Relaxed structures: IrCoZn

In IrCoZn, one Co atom in 9 was replaced by Fe or Cu. All runs used one cell of 27 atoms, in which the atoms and the lattice relaxed.

IrCoZn (I4mm), spin-polarized, relaxed in PBEsol:
{"group": "I4mm", "cell": {"a": 2.662, "c": 10.626}, "sites": [["Co", "2a", 0, 0, 0.0001], ["Ir", "2a", 0, 0, 0.3457], ["Zn", "2a", 0, 0, 0.6642]]}

Fe substituting for Co in IrCoZn (I4mm), 1 in 9, spin-polarized, relaxed in PBEsol:
{"group": "I4mm", "cell": {"a": 8.005, "c": 10.598}, "sites": [["Co", "8c", 0.1662, 0.1662, 0.5], ["Co", "8d", 0, 0.3338, 0.0006], ["Fe", "2a", 0, 0, 0.9987], ["Ir", "2a", 0, 0, 0.3441], ["Ir", "8c", 0.1671, 0.1671, 0.8458], ["Ir", "8d", 0, 0.3338, 0.3456], ["Zn", "2a", 0, 0, 0.6648], ["Zn", "8c", 0.1676, 0.1676, 0.1644], ["Zn", "8d", 0, 0.3333, 0.6642]]}

Cu substituting for Co in IrCoZn (I4mm), 1 in 9, spin-polarized, relaxed in PBEsol:
{"group": "I4mm", "cell": {"a": 7.993, "c": 10.638}, "sites": [["Co", "8c", 0.1673, 0.1673, 0.4978], ["Co", "8d", 0, 0.3367, 0], ["Cu", "2a", 0, 0, 0.0144], ["Ir", "2a", 0, 0, 0.3444], ["Ir", "8c", 0.1653, 0.1653, 0.8453], ["Ir", "8d", 0, 0.3337, 0.3449], ["Zn", "2a", 0, 0, 0.662], ["Zn", "8c", 0.1703, 0.1703, 0.1659], ["Zn", "8d", 0, 0.3326, 0.6633]]}
